Relaxed structures: GeSi3

One point defect at a time was put into strained GeSi3: Si vacancy (next to 1 Ge and 3 Si); Ge-on-Si antisite (next to 4 Si). The perfect cell has 32 atoms. Its lattice was held, and the atoms relaxed.

A neutral Si vacancy (next to 1 Ge and 3 Si) in GeSi3 (Amm2), under +0.75% of biaxial strain in the (11-20) plane, 32-atom cell, relaxed in PBEsol (GPAW):
31
Lattice="0 0 7.7157 0 6.7557 -3.8579 -12.8818 0 0" pbc="T T T"
Si -4.398 3.378 -1.919
Si -8.607 3.426 -1.837
Si -11.711 4.508 0
Si -7.592 4.515 0
Si -5.212 4.509 0
Si -1.183 4.511 0
Si -8.603 6.66 0
Si -4.4 6.745 0
Si -11.687 1.044 1.779
Si -8.607 3.426 1.837
Si -1.185 1.109 1.892
Si -4.398 3.378 1.919
Ge -1.98 3.37 1.934
Si -5.231 1.16 1.98
Ge -11.016 3.352 1.967
Si -7.508 1.469 2.502
Ge -11.014 0.041 3.858
Ge -1.981 0.007 3.858
Si -7.503 3.813 3.858
Si -5.23 4.441 3.858
Si -1.184 4.545 3.858
Si -11.686 4.679 3.858
Si -4.626 6.749 3.858
Ge -2.158 6.748 3.858
Ge -10.385 6.754 3.858
Si -7.508 1.469 5.214
Si -5.231 1.16 5.736
Ge -11.016 3.352 5.748
Si -1.185 1.109 5.824
Ge -1.98 3.37 5.782
Si -11.687 1.044 5.936

A neutral Ge-on-Si antisite (next to 4 Si) in GeSi3 (Amm2), under +0.75% of biaxial strain in the (11-20) plane, 32-atom cell, relaxed in PBEsol (GPAW):
32
Lattice="0 0 7.7157 0 6.7557 -3.8579 -12.8818 0 0" pbc="T T T"
Ge -10.857 6.754 -3.858
Si -8.427 3.372 -1.925
Si -4.449 3.361 -1.905
Ge -2.022 3.372 -1.925
Si -8.427 0.001 0
Si -4.449 0.026 0
Ge -2.022 0 0
Si -11.695 4.51 0
Si -7.634 4.507 0
Si -5.246 4.505 0
Si -1.182 4.51 0
Ge -10.846 6.752 0
Si -8.415 6.753 0
Si -4.463 6.752 0
Ge -2.032 6.752 0
Si -11.695 1.128 1.932
Si -7.634 1.13 1.928
Si -5.246 1.13 1.928
Si -1.182 1.128 1.931
Ge -10.857 3.373 1.927
Si -8.427 3.372 1.925
Si -4.449 3.361 1.905
Ge -2.022 3.372 1.925
Si -11.696 4.507 3.858
Si -7.676 4.507 3.858
Ge -5.253 4.509 3.858
Si -1.188 4.507 3.858
Si -11.695 1.128 5.784
Si -7.634 1.13 5.788
Si -5.246 1.13 5.788
Si -1.182 1.128 5.785
Ge -10.857 3.373 5.789
